Relaxed structures: TaNb2CN2

In TaNb2CN2, one Nb atom in 8 (next to 3 C and 3 N) was replaced by Zr, Sn or Pb. All runs used one cell of 24 atoms, in which the atoms and the lattice relaxed.

TaNb2CN2 (P3m1), relaxed in PBE (VASP):
{"group": "P3m1", "cell": {"a": 2.99, "c": 8.623}, "sites": [["C", "1c", "2/3", "1/3", 0.6663], ["N", "1c", "2/3", "1/3", 0.0035], ["N", "1c", "2/3", "1/3", 0.3306], ["Nb", "1a", 0, 0, 0.166], ["Nb", "1a", 0, 0, 0.8318], ["Ta", "1a", 0, 0, 0.5018]]}

Zr substituting for Nb (next to 3 C and 3 N) in TaNb2CN2 (P3m1), 1 in 8, relaxed in PBE (VASP):
{"group": "P3m1", "cell": {"a": 6.009, "c": 8.642}, "sites": [["C", "1b", "1/3", "2/3", 0.3327], ["C", "3d", 0.3387, 0.1694, 0.3379], ["N", "1b", "1/3", "2/3", 0.6705], ["N", "1b", "1/3", "2/3", 0.998], ["N", "3d", 0.3344, 0.1672, 0.6692], ["N", "3d", 0.3374, 0.1687, 0.9926], ["Nb", "1a", 0, 0, 0.8321], ["Nb", "3d", 0.5005, 0.0011, 0.1689], ["Nb", "3d", 0.5005, 0.0011, 0.8338], ["Ta", "1a", 0, 0, 0.499], ["Ta", "3d", 0.5002, 0.0005, 0.4985], ["Zr", "1a", 0, 0, 0.165]]}

Sn substituting for Nb (next to 3 C and 3 N) in TaNb2CN2 (P3m1), 1 in 8, relaxed in PBE (VASP):
{"group": "P3m1", "cell": {"a": 6.021, "c": 8.697}, "sites": [["C", "1b", "1/3", "2/3", 0.3296], ["C", "3d", 0.3538, 0.1769, 0.3441], ["N", "1b", "1/3", "2/3", 0.6698], ["N", "1b", "1/3", "2/3", 0.9958], ["N", "3d", 0.3323, 0.1662, 0.6693], ["N", "3d", 0.3546, 0.1773, 0.9839], ["Nb", "1a", 0, 0, 0.8368], ["Nb", "3d", 0.5009, 0.0019, 0.8312], ["Nb", "3d", 0.5019, 0.0039, 0.1656], ["Sn", "1a", 0, 0, 0.1829], ["Ta", "1a", 0, 0, 0.5078], ["Ta", "3d", 0.004, 0.502, 0.4983]]}

Pb substituting for Nb (next to 3 C and 3 N) in TaNb2CN2 (P3m1), 1 in 8, relaxed in PBE (VASP):
{"group": "P3m1", "cell": {"a": 6.046, "c": 8.721}, "sites": [["C", "1b", "1/3", "2/3", 0.3295], ["C", "3d", 0.3627, 0.1813, 0.3477], ["N", "1b", "1/3", "2/3", 0.6703], ["N", "1b", "1/3", "2/3", 0.9955], ["N", "3d", 0.3314, 0.1657, 0.6694], ["N", "3d", 0.3608, 0.1804, 0.9814], ["Nb", "1a", 0, 0, 0.8355], ["Nb", "3d", 0.5009, 0.0018, 0.8308], ["Nb", "3d", 0.5028, 0.0055, 0.1659], ["Pb", "1a", 0, 0, 0.1789], ["Ta", "1a", 0, 0, 0.5084], ["Ta", "3d", 0.0054, 0.5027, 0.4988]]}
